HfAg2In (Fm-3m)

This crystal was built from HfCu2In (Fm-3m) by replacing Cu by Ag.

Method
PBEsol: plane-wave DFT (VASP), gave the structure
PET-OMAD-S: machine-learned potential, relaxed for itself
LDA: plane-wave DFT (GPAW), relaxed for itself

Computing times, on virtual CPUs of a shared Intel Xeon server
Method | k-points | One run
PBEsol (VASP) | 11×11×11 | not given
LDA (GPAW) | 11×11×11 | 82 s on 2 CPUs
MS2 (GPAW) | 11×11×11 | 3.5 min on 2 CPUs
PET-OMAD-S | n/a | under 1 s on 1 CPU
One run is the wall time to compute the 4-atom cell from scratch, at fixed geometry with those k-points, plus any analysis of its bands, orbitals and charges, which differs between methods.

The thermal expansion is from quasi-harmonic theory to first order, for the perfect crystal. Against 85 measured crystals, PBEsol's mean coefficient was typically 8% off in insulators and 12% in metals, mostly too low, and one time in ten a quarter off or more. The phonons were computed in supercells, with k-meshes of their own and a smearing of 0.3 eV. The learned potential's expansion is only a rough guide: typically 10% off PBEsol's, and at times a third or more. A metal's electrons add a small part, which the learned potential leaves out. The heat capacity is that of harmonic phonons and any free electrons at the static lattice, with the work of expansion. Against 97 measured crystals, PBEsol's heat capacity was typically 1.5% off, and one time in ten 5% or more.

Properties
Property | PBEsol | PET-OMAD-S | LDA
Formation energy (eV/atom) | −0.095 | −0.088 | −0.132
Volume per atom (Å³) | 18.50 | 18.56 | 17.94
Mean linear thermal expansion coefficient at 300 K (10⁻⁶/K) | 12.9 | 15.3 | n/a
Heat capacity at constant pressure at 300 K (J/(K·mol of atoms)) | 25.2 | 25.2 | n/a

It has no band gap in PBEsol.

Stability
At 0 K, PBEsol finds no imaginary vibration at the zone centre.

Structure
{"space_group": "Fm-3m (No. 225)", "abc_angstrom": [6.665, 6.665, 6.665], "angles": [90, 90, 90], "sites": [["Ag", "8c", 0.25, 0.25, 0.25], ["In", "4a", 0, 0, 0], ["Hf", "4b", 0, 0, 0.5]]}